Crystal record: HfGe2SiO8 (C2)

This crystal was built from SnGe2SiO8 (C2; itself made from SiO2 by substitution) by replacing Sn by Hf.

Structure relaxed by PBEsol in the program VASP. Also run on that structure: the hybrid HSE06@PBE (GPAW) and r2SCAN (VASP). Relaxed separately: the machine-learned potential PET-OMat-S.

Computing times, on virtual CPUs of a shared server
Method | k-points | One run
PBEsol (VASP) | 5×5×3 | not given
r2SCAN (VASP) | 5×5×3 | not given
HSE06@PBE (GPAW) | 3×3×2 | 2.3 min on 4 CPUs
PET-OMat-S | n/a | under 1 s on 1 CPU
One run is the wall time to compute the 12-atom cell from scratch, at fixed geometry with those k-points, plus any analysis of its bands, orbitals and charges, which differs between methods.

Property | Method and value
Band gap (eV) | PBEsol gives 4.33, HSE06@PBE gives 6.22, r2SCAN gives 5.02
Formation energy (eV/atom) | PBEsol gives −2.370
Volume per atom (Å³) | PBEsol gives 16.97, PET-OMat-S gives 17.93
Bulk modulus (GPa) | PET-OMat-S gives 10
Harmonic-mean electron mass (m_e) | PBEsol gives 0.583

In PBEsol the gap is direct; the valence edge is mainly O p; the conduction edge is mainly O s and Ge s. Local-orbital PBEsol in the program SIESTA disagrees on the volume per atom, giving 14.45 Å³.

At 0 K, PET-OMat-S finds no imaginary vibration in a supercell of 48 atoms.

data_HfGe2SiO8
_symmetry_space_group_name_H-M 'C2'
_symmetry_Int_Tables_number 5
_cell_length_a 7.428
_cell_length_b 7.38
_cell_length_c 7.428
_cell_angle_alpha 90
_cell_angle_beta 90.42
_cell_angle_gamma 90
loop_
_atom_site_label
_atom_site_fract_x
_atom_site_fract_y
_atom_site_fract_z
O1 0.0414 0.1789 0.7201
O2 0.4439 0.3092 0.1728
O3 0.1675 0.5529 0.0546
O4 0.2045 0.4603 0.4326
Si1 0 0.6854 0
Ge1 0.3158 0.4995 0.2298
Hf1 0 0.313 0.5

Hf has 4 O at 1.93 to 1.94 Å; Si has 4 O at 1.63 Å; Ge has 4 O at 1.74 to 1.75 Å.